Relaxed structures: Ti8Al4CN3

Biaxial strain was applied to Ti8Al4CN3 in the (10-10) plane. Positive strain is tensile. The atoms and the rest of the lattice relaxed, so that the only stress is the imposed one.

Ti8Al4CN3 (P-3m1), relaxed in PBE (Quantum ESPRESSO):
{"group": "P-3m1", "cell": {"a": 3.013, "c": 27.299}, "sites": [["Al", "2d", "1/3", "2/3", 0.3735], ["Al", "2d", "1/3", "2/3", 0.8756], ["C", "1b", 0, 0, 0.5], ["N", "1a", 0, 0, 0], ["N", "2c", 0, 0, 0.2489], ["Ti", "2d", "1/3", "2/3", 0.0423], ["Ti", "2d", "1/3", "2/3", 0.2064], ["Ti", "2d", "1/3", "2/3", 0.5426], ["Ti", "2d", "1/3", "2/3", 0.709]]}

Ti8Al4CN3 (P-3m1), -0.75% biaxial strain in the (10-10) plane, relaxed in PBE (Quantum ESPRESSO):
{"group": "C2/m", "cell": {"a": 5.239, "b": 2.991, "c": 27.093, "beta": 90.0}, "sites": [["Al", "4i", 0.1644, 0.5, 0.3736], ["Al", "4i", 0.1645, 0.5, 0.8756], ["C", "2c", 0, 0, 0.5], ["N", "2a", 0, 0, 0], ["N", "4i", 0.0001, 0, 0.2489], ["Ti", "4i", 0.1669, 0.5, 0.0425], ["Ti", "4i", 0.1669, 0.5, 0.7088], ["Ti", "4i", 0.1669, 0.5, 0.2062], ["Ti", "4i", 0.1671, 0.5, 0.5428]]}

Ti8Al4CN3 (P-3m1), +0.75% biaxial strain in the (10-10) plane, relaxed in PBE (Quantum ESPRESSO):
{"group": "C2/m", "cell": {"a": 5.201, "b": 3.036, "c": 27.502, "beta": 90.0}, "sites": [["Al", "4i", 0.1687, 0.5, 0.1244], ["Al", "4i", 0.1688, 0.5, 0.6265], ["C", "2c", 0, 0, 0.5], ["N", "2a", 0, 0, 0], ["N", "4i", 0.0001, 0, 0.2489], ["Ti", "4i", 0.1663, 0.5, 0.4576], ["Ti", "4i", 0.1664, 0.5, 0.7935], ["Ti", "4i", 0.1665, 0.5, 0.2908], ["Ti", "4i", 0.1665, 0.5, 0.9579]]}

Ti8Al4CN3 (P-3m1), +1.5% biaxial strain in the (10-10) plane, relaxed in PBE (Quantum ESPRESSO):
{"group": "C2/m", "cell": {"a": 5.184, "b": 3.059, "c": 27.707, "beta": 90.0}, "sites": [["Al", "4i", 0.1707, 0.5, 0.1244], ["Al", "4i", 0.1708, 0.5, 0.6266], ["C", "2c", 0, 0, 0.5], ["N", "2a", 0, 0, 0], ["N", "4i", 0.0001, 0, 0.2489], ["Ti", "4i", 0.1659, 0.5, 0.4579], ["Ti", "4i", 0.1662, 0.5, 0.7933], ["Ti", "4i", 0.1663, 0.5, 0.2906], ["Ti", "4i", 0.1664, 0.5, 0.958]]}

Ti8Al4CN3 (P-3m1), +1.5% biaxial strain in the (10-10) plane, other dimensions held, relaxed in PBE (Quantum ESPRESSO):
{"group": "C2/m", "cell": {"a": 5.219, "b": 3.059, "c": 27.707, "beta": 90.0}, "sites": [["Al", "4i", 0.1693, 0.5, 0.8757], ["Al", "4i", 0.1694, 0.5, 0.3734], ["C", "2c", 0, 0, 0.5], ["N", "2a", 0, 0, 0], ["N", "4i", 0.0001, 0, 0.7511], ["Ti", "4i", 0.1662, 0.5, 0.5421], ["Ti", "4i", 0.1664, 0.5, 0.2068], ["Ti", "4i", 0.1664, 0.5, 0.7095], ["Ti", "4i", 0.1665, 0.5, 0.0419]]}
